Li4Au2SnPb (R3m)

Li4Au2SnPb was derived from Li4Au2GaPb (R3m; itself made from Li2AuGa by substitution) by replacing Ga by Sn.

Structure relaxed by PBE in the program VASP. Relaxed separately: the machine-learned potential PET-OMAD-S.

Computing times, on virtual CPUs of a shared server
Method | k-points | One run
PBE (VASP) | 9×9×9 | 3.6 min on 2 CPUs
r2SCAN (VASP) | 9×9×9 | 5.5 min on 1 CPU
PET-OMAD-S | n/a | under 1 s on 1 CPU
One run is the wall time to compute the 8-atom cell from scratch, at fixed geometry with those k-points, plus any analysis of its bands, orbitals and charges, which differs between methods.

The density of states is a broadened average over interpolated bands, and can be 20% or more from the value at the Fermi level itself.

The crystal is trigonal, R3m (No. 160, hexagonal axes), with a = 4.678 Å, c = 23.040 Å. Its sites are Li 3a (0, 0, 0.3750), 3a (0, 0, 0.7492), 3a (0, 0, 0.8753), 3a (0, 0, 0.2518); Sn 3a (0, 0, 0.9985); Au 3a (0, 0, 0.1200), 3a (0, 0, 0.6291); Pb 3a (0, 0, 0.5011).

Property | Method and value
Formation energy (eV/atom) | PBE gives −0.473, PET-OMAD-S gives −0.481
Volume per atom (Å³) | PBE gives 18.19, PET-OMAD-S gives 17.32
Bulk modulus (GPa) | PET-OMAD-S gives 58
Density of states at E_F (states/eV per atom) | PBE gives 0.26

It has no band gap in PBE.

At 0 K, PET-OMAD-S finds a vibration that is very soft or unstable.